Relaxed structures: SnGeSi4

One point defect at a time was put into SnGeSi4: Si vacancy (site 3 of 4); Si-on-Sn antisite; Ge interstitial. The perfect cell has 36 atoms. Its lattice was held, and the atoms relaxed.

A neutral Si vacancy (site 3 of 4) in SnGeSi4 (P-3m1), 36-atom cell, relaxed in r2SCAN:
{"group": "P31m", "cell": {"a": 6.921, "c": 19.729}, "sites": [["Ge", "3c", 0, 0.3369, 0.2787], ["Ge", "3c", 0, 0.6632, 0.7247], ["Si", "1a", 0, 0, 0.0021], ["Si", "1a", 0, 0, 0.4405], ["Si", "1a", 0, 0, 0.5629], ["Si", "2b", "1/3", "2/3", 0.0607], ["Si", "2b", "1/3", "2/3", 0.441], ["Si", "2b", "1/3", "2/3", 0.5624], ["Si", "2b", "1/3", "2/3", 0.9425], ["Si", "3c", 0, 0.3166, 0.9191], ["Si", "3c", 0, 0.3346, 0.4016], ["Si", "3c", 0, 0.6654, 0.6018], ["Si", "3c", 0, 0.6831, 0.0844], ["Sn", "3c", 0, 0.3258, 0.7852], ["Sn", "3c", 0, 0.6743, 0.2182]]}

A neutral Si vacancy (site 3 of 4) in SnGeSi4 (P-3m1), 36-atom cell, relaxed in PBEsol:
{"group": "P31m", "cell": {"a": 6.895, "c": 19.698}, "sites": [["Ge", "3c", 0, 0.3373, 0.275], ["Ge", "3c", 0, 0.6627, 0.7215], ["Si", "1a", 0, 0, 0.437], ["Si", "1a", 0, 0, 0.5596], ["Si", "1a", 0, 0, 0.9984], ["Si", "2b", "1/3", "2/3", 0.0576], ["Si", "2b", "1/3", "2/3", 0.4376], ["Si", "2b", "1/3", "2/3", 0.559], ["Si", "2b", "1/3", "2/3", 0.9389], ["Si", "3c", 0, 0.3126, 0.9172], ["Si", "3c", 0, 0.3347, 0.3982], ["Si", "3c", 0, 0.6653, 0.5983], ["Si", "3c", 0, 0.6873, 0.0794], ["Sn", "3c", 0, 0.3251, 0.7834], ["Sn", "3c", 0, 0.6749, 0.2132]]}

A neutral Si-on-Sn antisite in SnGeSi4 (P-3m1), 36-atom cell, relaxed in r2SCAN:
{"group": "P31m", "cell": {"a": 6.921, "c": 19.729}, "sites": [["Ge", "1a", 0, 0, 0.2825], ["Ge", "2b", "1/3", "2/3", 0.2824], ["Ge", "3c", 0, 0.312, 0.7222], ["Si", "1a", 0, 0, 0.4044], ["Si", "1a", 0, 0, 0.77], ["Si", "1a", 0, 0, 0.8934], ["Si", "2b", "1/3", "2/3", 0.4038], ["Si", "2b", "1/3", "2/3", 0.9021], ["Si", "3c", 0, 0.3299, 0.6002], ["Si", "3c", 0, 0.3343, 0.0952], ["Si", "3c", 0, 0.6652, 0.5623], ["Si", "3c", 0, 0.6655, 0.4418], ["Si", "3c", 0, 0.669, 0.0574], ["Si", "3c", 0, 0.6693, 0.9369], ["Sn", "2b", "1/3", "2/3", 0.771], ["Sn", "3c", 0, 0.3337, 0.2277]]}

A neutral Si-on-Sn antisite in SnGeSi4 (P-3m1), 36-atom cell, relaxed in PBEsol:
{"group": "P31m", "cell": {"a": 6.895, "c": 19.698}, "sites": [["Ge", "1a", 0, 0, 0.717], ["Ge", "2b", "1/3", "2/3", 0.7172], ["Ge", "3c", 0, 0.6882, 0.2779], ["Si", "1a", 0, 0, 0.1066], ["Si", "1a", 0, 0, 0.2295], ["Si", "1a", 0, 0, 0.5949], ["Si", "2b", "1/3", "2/3", 0.0977], ["Si", "2b", "1/3", "2/3", 0.5957], ["Si", "3c", 0, 0.3304, 0.0633], ["Si", "3c", 0, 0.3309, 0.9429], ["Si", "3c", 0, 0.3345, 0.5579], ["Si", "3c", 0, 0.3349, 0.4375], ["Si", "3c", 0, 0.6655, 0.9054], ["Si", "3c", 0, 0.67, 0.3999], ["Sn", "2b", "1/3", "2/3", 0.2286], ["Sn", "3c", 0, 0.6663, 0.7731]]}

A neutral Ge interstitial in SnGeSi4 (P-3m1), 36-atom cell, relaxed in r2SCAN:
37
Lattice="-5.9939 3.4606 0 -5.9939 -3.4606 0 0 0 19.7295" pbc="T T T"
Si -5.965 -3.41 1.085
Si -3.931 -0.15 1.102
Si -7.734 0.139 1.064
Si -5.917 -1.171 1.858
Si -7.85 2.36 1.85
Si -5.079 1.528 2.197
Ge -9.758 0.286 2.287
Sn -8.016 2.242 4.449
Sn -6.002 -1.181 4.457
Sn -4.072 2.235 4.585
Ge -1.994 1.094 5.538
Ge -10.019 1.134 5.617
Ge -6.081 1.083 5.654
Si -2.034 1.139 7.937
Si -4.029 -2.311 7.999
Si -6.043 1.128 8.02
Si -8.034 -0.025 8.707
Si -4.022 -0.008 8.701
Si -0.035 -0.011 8.691
Si -6.001 3.445 11.044
Si -8 -0.025 11.054
Si -3.995 -0.013 11.05
Si -5.993 -1.172 11.765
Si -7.991 2.289 11.766
Si -3.997 2.29 11.768
Ge -9.946 -1.172 14.134
Ge -5.959 -1.173 14.137
Ge -7.953 2.293 14.138
Sn -7.95 -2.325 15.217
Sn -9.948 1.134 15.191
Sn -5.946 1.139 15.188
Si -7.914 -2.328 17.809
Si -9.908 1.138 17.766
Si -5.913 1.129 17.76
Si -11.89 -0.031 18.474
Si -7.91 -0.003 18.475
Si -3.929 -0.026 18.494

A neutral Ge interstitial in SnGeSi4 (P-3m1), 36-atom cell, relaxed in PBEsol:
37
Lattice="-5.971 3.4473 0 -5.971 -3.4473 0 0 0 19.698" pbc="T T T"
Si -5.933 -3.412 1.061
Si -3.942 -0.113 1.106
Si -7.735 0.14 1.076
Si -5.921 -1.178 1.839
Si -1.877 -1.066 1.826
Si -5.204 1.478 2.239
Ge -9.762 0.365 2.316
Sn -5.941 -1.186 4.426
Sn -7.954 2.217 4.414
Sn -4 2.205 4.534
Ge -1.939 1.071 5.539
Ge -9.947 1.107 5.61
Ge -6.014 1.075 5.641
Si -2.012 1.133 7.932
Si -4 -2.302 7.993
Si -6.006 1.125 8.012
Si -7.991 -0.025 8.692
Si -3.995 -0.007 8.687
Si -0.023 -0.011 8.678
Si -7.961 -0.026 11.035
Si -3.972 -0.013 11.032
Si -5.97 3.43 11.026
Si -5.963 -1.168 11.739
Si -7.954 2.279 11.738
Si -3.976 2.281 11.743
Ge -9.907 -1.166 14.107
Ge -5.936 -1.169 14.109
Ge -7.922 2.287 14.108
Sn -7.921 -2.314 15.209
Sn -9.91 1.132 15.182
Sn -5.925 1.134 15.176
Si -9.879 1.139 17.748
Si -5.906 1.121 17.739
Si -7.898 -2.316 17.792
Si -11.858 -0.03 18.428
Si -7.895 -0.002 18.455
Si -3.929 -0.021 18.47
